Relaxed structures: NiNbS4

Biaxial strain was applied to NiNbS4 in the (0001) plane. Positive strain is tensile. The atoms and the rest of the lattice relaxed, so that the only stress is the imposed one.

NiNbS4 (P-6m2), -1.2% biaxial strain in the (0001) plane, relaxed in PBE+D3(BJ) (VASP):
{"group": "P-6m2", "cell": {"a": 3.328, "c": 10.8}, "sites": [["Nb", "1d", "1/3", "2/3", 0.5], ["Ni", "1e", "2/3", "1/3", 0], ["S", "2h", "1/3", "2/3", 0.1045], ["S", "2i", "2/3", "1/3", 0.3563]]}

NiNbS4 (P-6m2), +1.2% biaxial strain in the (0001) plane, relaxed in PBE+D3(BJ) (VASP):
{"group": "P-6m2", "cell": {"a": 3.408, "c": 10.734}, "sites": [["Nb", "1d", "1/3", "2/3", 0.5], ["Ni", "1e", "2/3", "1/3", 0], ["S", "2h", "1/3", "2/3", 0.1014], ["S", "2i", "2/3", "1/3", 0.3579]]}

NiNbS4 (P-6m2), +2.4% biaxial strain in the (0001) plane, relaxed in PBE+D3(BJ) (VASP):
{"group": "P-6m2", "cell": {"a": 3.449, "c": 10.714}, "sites": [["Nb", "1d", "1/3", "2/3", 0.5], ["Ni", "1e", "2/3", "1/3", 0], ["S", "2h", "1/3", "2/3", 0.1004], ["S", "2i", "2/3", "1/3", 0.3588]]}

NiNbS4 (P-6m2), +2.4% biaxial strain in the (0001) plane, other dimensions held, relaxed in PBE+D3(BJ) (VASP):
{"group": "P-6m2", "cell": {"a": 3.449, "c": 10.756}, "sites": [["Nb", "1d", "1/3", "2/3", 0.5], ["Ni", "1e", "2/3", "1/3", 0], ["S", "2h", "1/3", "2/3", 0.1], ["S", "2i", "2/3", "1/3", 0.3592]]}
